Relaxed structures: Si4C3Ge

Films of Si4C3Ge with (010) faces were cut to different thicknesses. Each has the bulk's composition, and bare surfaces. Indices refer to the conventional cell of the ordered crystal (Cm). The in-plane lattice was held at the bulk's, and all atoms relaxed.

Si4C3Ge (Cm), relaxed in PBE (Quantum ESPRESSO):
{"group": "Cm", "cell": {"a": 12.381, "b": 3.222, "c": 5.8, "beta": 117.47}, "sites": [["C", "2a", 0.0615, 0, 0.402], ["C", "2a", 0.3036, 0.5, 0.4655], ["C", "2a", 0.3232, 0, 0.9924], ["Ge", "2a", 0.0659, 0.5, 0.9028], ["Si", "2a", 0.2487, 0, 0.5825], ["Si", "2a", 0.271, 0.5, 0.098], ["Si", "2a", 0.4774, 0.5, 0.6059], ["Si", "2a", 0.4987, 0, 0.2008]]}

The (010) surface of Si4C3Ge (Cm), 4.8 Å film, relaxed in PBE (Quantum ESPRESSO):
24
Lattice="10.985 0.0017 0 -0.0475 5.7996 0 0 0 16.2226" pbc="T T F"
Ge 0.601 1.351 5.761
Si 5.191 5.031 6.503
C 6.299 0.714 6.607
C 9.086 4.915 6.662
C 3.41 4.969 6.661
Si 10.882 5.001 6.679
Si 8.118 0.645 6.794
Si 2.681 0.81 6.757
Si 5.432 1.515 8.111
C 3.49 1.944 8.111
C 8.921 1.915 8.111
Si 10.902 2.037 8.111
Ge 6.219 3.683 8.111
Si 8.521 3.841 8.111
C 0.707 3.918 8.111
Si 2.761 3.889 8.111
Si 8.118 0.645 9.429
Si 2.681 0.81 9.466
Si 10.882 5.001 9.543
C 6.299 0.714 9.616
C 9.086 4.915 9.561
C 3.41 4.969 9.561
Si 5.191 5.031 9.72
Ge 0.601 1.351 10.461

The (010) surface of Si4C3Ge (Cm), 6.4 Å film, relaxed in PBE (Quantum ESPRESSO):
32
Lattice="10.985 0.0017 0 -0.0475 5.7996 0 0 0 17.8339" pbc="T T F"
Ge 0.653 1.183 5.548
Si 5.201 5.081 6.643
C 6.293 0.764 6.708
Si 2.652 0.824 6.795
C 3.425 5.006 6.804
C 9.087 5.008 6.825
Si 10.878 5.035 6.763
Si 8.087 0.708 6.89
Si 10.838 2.04 7.765
C 3.492 1.928 8.041
C 8.908 1.967 8.035
C 0.666 3.8 8.016
Si 5.438 1.631 8.12
Si 2.744 3.826 8.081
Si 8.454 3.846 8.125
Ge 6.176 3.765 8.2
Ge 0.707 0.865 9.634
Si 2.985 0.945 9.709
Si 10.907 4.531 9.714
C 6.182 0.901 9.818
Si 8.26 0.927 9.753
C 8.96 4.828 9.793
C 3.392 4.866 9.799
Si 5.322 4.939 10.069
Si 2.571 3.607 10.944
C 3.618 2.107 11.008
C 8.941 2.107 11.029
Si 8.121 3.725 11.039
Si 5.409 2.134 11.071
C 0.777 3.662 11.126
Si 10.718 2.182 11.191
Ge 6.122 4.084 12.286

The (010) surface of Si4C3Ge (Cm), 8.1 Å film, relaxed in PBE (Quantum ESPRESSO):
40
Lattice="10.985 0.0017 0 -0.0475 5.7996 0 0 0 19.4453" pbc="T T F"
Ge 0.661 1.244 5.581
Si 5.164 5.104 6.532
C 6.288 0.761 6.657
Si 2.634 0.854 6.843
C 3.397 5.036 6.782
C 9.112 5.014 6.799
Si 10.897 5.08 6.794
Si 8.08 0.695 6.874
Si 10.846 2.067 7.794
Ge 6.206 3.71 7.952
Si 5.432 1.61 8.096
C 8.899 1.95 8.082
C 3.48 1.954 8.121
C 0.684 3.842 8.064
Si 2.735 3.87 8.109
Si 8.474 3.852 8.113
C 6.126 0.832 9.723
Si 8.282 0.903 9.723
Ge 0.647 1.008 9.723
Si 2.938 0.951 9.723
Si 10.936 4.598 9.723
C 8.985 4.729 9.723
C 3.33 4.816 9.723
Si 5.259 4.905 9.723
Si 5.432 1.61 11.349
C 3.48 1.954 11.324
Si 2.735 3.87 11.336
Si 8.474 3.852 11.332
C 8.899 1.95 11.363
C 0.684 3.842 11.381
Ge 6.206 3.71 11.493
Si 10.846 2.067 11.651
Si 8.08 0.695 12.572
Si 2.634 0.854 12.602
C 9.112 5.014 12.646
C 3.397 5.036 12.663
Si 10.897 5.08 12.652
C 6.288 0.761 12.788
Si 5.164 5.104 12.913
Ge 0.661 1.244 13.864
